Tetragonal Ti4Ni from first principles

This crystal was derived from Ti4Fe (I4/m) by replacing Fe by Ni.

Method
r2SCAN: meta-GGA DFT (VASP), gave the structure
PBEsol: plane-wave DFT (VASP), relaxed for itself
SevenNet-0: machine-learned potential, relaxed for itself
r2SCAN-L: meta-GGA DFT (VASP), at the r2SCAN geometry

Computing times, on virtual CPUs of a shared Intel Xeon server
Method | k-points | One run
r2SCAN (VASP) | 13×13×13 | not given
r2SCAN (GPAW) | 13×13×13 | 18 min on 8 CPUs
PBEsol (VASP) | 13×13×13 | not given
r2SCAN-L (VASP) | 13×13×13 | not given
SevenNet-0 | n/a | under 1 s on 1 CPU
One run is the wall time to compute the 5-atom cell from scratch, at fixed geometry with those k-points, plus any analysis of its bands, orbitals and charges, which differs between methods.

The properties listed below are for a state with no moment on Ni. r2SCAN-L is an orbital-free form of r2SCAN, which takes the density's Laplacian in place of the kinetic energy density. The density of states is a broadened average over interpolated bands, and can be 20% or more from the value at the Fermi level itself. The k-mesh alone can make changes of about 3% in the density of states, so its trend here is hardly resolved. A review of the runs doubts the density of states, as the average over energy may be far from the value at the Fermi level itself, and can even change the other way.

Structure
Tetragonal, I4/m (No. 87), with a = 7.116 Å, c = 3.058 Å
Ti 8h (0.216, 0.411, 0)
Ni 2a (0, 0, 0)

Stability
At 0 K, SevenNet-0 finds no imaginary vibration in a supercell of 40 atoms.

Properties
Formation energy (eV/atom): r2SCAN gives −0.127, PBEsol gives −0.150, SevenNet-0 gives −0.209
Volume per atom (Å³): r2SCAN gives 15.48, PBEsol gives 14.96, SevenNet-0 gives 15.41
Bulk modulus (GPa): SevenNet-0 gives 123
Density of states at E_F (states/eV per atom): r2SCAN gives 1.23, PBEsol gives 1.31, r2SCAN-L gives 1.35

It has no band gap in r2SCAN, and the states at the Fermi level are mainly Ti d.